Relaxed structures: Mg2Zn4Se4TeS

In Mg2Zn4Se4TeS, every Zn atom was replaced by Mn, Cd or Hg. Each began in the structure of Mg2Zn4Se4TeS, and the atoms and the lattice relaxed within its symmetry.

Mg2Zn4Se4TeS (Cm), relaxed in PBEsol (VASP):
{"group": "Cm", "cell": {"a": 7.064, "b": 12.248, "c": 7.061, "beta": 109.61}, "sites": [["Mg", "2a", 0.0232, 0.5, 0.522], ["Mg", "2a", 0.4832, 0.5, 0.9737], ["S", "2a", 0.1155, 0.5, 0.888], ["Se", "4b", 0.1276, 0.3309, 0.3691], ["Se", "4b", 0.1306, 0.1761, 0.8719], ["Te", "2a", 0.1161, 0, 0.3827], ["Zn", "4b", 0.0037, 0.3381, 0.9978], ["Zn", "4b", 0.4941, 0.3221, 0.503]]}

Mg2Cd4Se4TeS (Cm), held on the lattice of Mg2Zn4Se4TeS, relaxed in PBEsol (VASP):
{"group": "Cm", "cell": {"a": 7.064, "b": 12.248, "c": 7.062, "beta": 109.61}, "sites": [["Cd", "4b", 0.0403, 0.1759, 0.4911], ["Cd", "4b", 0.4301, 0.159, 0.9797], ["Mg", "2a", 0.1319, 0.5, 0.5657], ["Mg", "2a", 0.4535, 0.5, 0.0337], ["S", "2a", 0.1005, 0.5, 0.888], ["Se", "4b", 0.0463, 0.1608, 0.8596], ["Se", "4b", 0.1549, 0.3438, 0.3519], ["Te", "2a", 0.2208, 0, 0.398]]}
